Relaxed structures: ScInGa2O6

The Sc and Ga atoms of ScInGa2O6 were arranged in different patterns on the sites that they share. All patterns used one cell of 20 atoms with 6 of these sites, and the atoms and the lattice relaxed.

ScInGa2O6 (R3), R3 order with 25% unlike pairs, relaxed in PBEsol (VASP):
{"group": "R3", "cell": {"a": 5.193, "c": 14.035}, "sites": [["Ga", "3a", 0, 0, 0.1499], ["Ga", "3a", 0, 0, 0.852], ["In", "3a", 0, 0, 0.3628], ["O", "9b", 0.0233, 0.3862, 0.4196], ["O", "9b", 0.0332, 0.6771, 0.9117], ["Sc", "3a", 0, 0, 0.6414]]}

ScInGa2O6 (R3), R3 order with 75% unlike pairs, relaxed in PBEsol (VASP):
{"group": "R3", "cell": {"a": 5.218, "c": 13.917}, "sites": [["Ga", "3a", 0, 0, 0.1445], ["Ga", "3a", 0, 0, 0.3547], ["In", "3a", 0, 0, 0.6402], ["O", "9b", 0.0153, 0.6705, 0.4184], ["O", "9b", 0.0574, 0.3755, 0.917], ["Sc", "3a", 0, 0, 0.8543]]}

ScInGa2O6 (R3), R3 order with 38% unlike pairs, relaxed in PBEsol (VASP):
{"group": "R3", "cell": {"a": 5.203, "c": 27.894}, "sites": [["Ga", "3a", 0, 0, 0.4258], ["Ga", "3a", 0, 0, 0.5746], ["Ga", "3a", 0, 0, 0.6776], ["Ga", "3a", 0, 0, 0.926], ["In", "3a", 0, 0, 0.3186], ["In", "3a", 0, 0, 0.8189], ["O", "9b", 0.0179, 0.3756, 0.0423], ["O", "9b", 0.0198, 0.6341, 0.7908], ["O", "9b", 0.0265, 0.6351, 0.2916], ["O", "9b", 0.0325, 0.3575, 0.545], ["Sc", "3a", 0, 0, 0.0698], ["Sc", "3a", 0, 0, 0.1794]]}
